Relaxed structures: GaSb

In GaSb, a fraction x of the Sb atoms was replaced by Bi. Every composition used one cell of 8 atoms with 4 of these sites, and the atoms and the lattice relaxed.

GaSb (F-43m), relaxed in LDA (SIESTA):
{"group": "F-43m", "cell": {"a": 6.081}, "sites": [["Ga", "4a", 0, 0, 0], ["Sb", "4c", 0.25, 0.25, 0.25]]}

Ga4BiSb3 (P-43m), relaxed in r2SCAN (VASP):
{"group": "P-43m", "cell": {"a": 6.187}, "sites": [["Bi", "1b", 0.5, 0.5, 0.5], ["Ga", "4e", 0.2464, 0.2464, 0.2464], ["Sb", "3d", 0, 0, 0.5]]}

Ga4BiSb3 (P-43m), relaxed in PBEsol (VASP):
{"group": "P-43m", "cell": {"a": 6.166}, "sites": [["Bi", "1b", 0.5, 0.5, 0.5], ["Ga", "4e", 0.2463, 0.2463, 0.2463], ["Sb", "3d", 0, 0, 0.5]]}

Ga4BiSb3 (P-43m), relaxed in LDA (SIESTA):
{"group": "P-43m", "cell": {"a": 6.135}, "sites": [["Bi", "1b", 0.5, 0.5, 0.5], ["Ga", "4e", 0.2463, 0.2463, 0.2463], ["Sb", "3d", 0, 0, 0.5]]}

Ga2BiSb (P-4m2), relaxed in r2SCAN (VASP):
{"group": "P-4m2", "cell": {"a": 4.412, "c": 6.25}, "sites": [["Bi", "1c", 0.5, 0.5, 0.5], ["Ga", "2g", 0, 0.5, 0.243], ["Sb", "1a", 0, 0, 0]]}

Ga2BiSb (P-4m2), relaxed in PBEsol (VASP):
{"group": "P-4m2", "cell": {"a": 4.394, "c": 6.231}, "sites": [["Bi", "1c", 0.5, 0.5, 0.5], ["Ga", "2g", 0, 0.5, 0.2425], ["Sb", "1a", 0, 0, 0]]}

Ga2BiSb (P-4m2), relaxed in LDA (SIESTA):
{"group": "P-4m2", "cell": {"a": 4.372, "c": 6.202}, "sites": [["Bi", "1c", 0.5, 0.5, 0.5], ["Ga", "2g", 0, 0.5, 0.2424], ["Sb", "1a", 0, 0, 0]]}

Ga4Bi3Sb (P-43m), relaxed in LDA (SIESTA):
{"group": "P-43m", "cell": {"a": 6.245}, "sites": [["Bi", "3c", 0, 0.5, 0.5], ["Ga", "4e", 0.246, 0.246, 0.754], ["Sb", "1a", 0, 0, 0]]}

GaBi (F-43m), relaxed in LDA (SIESTA):
{"group": "F-43m", "cell": {"a": 6.299}, "sites": [["Bi", "4c", 0.25, 0.25, 0.25], ["Ga", "4a", 0, 0, 0]]}
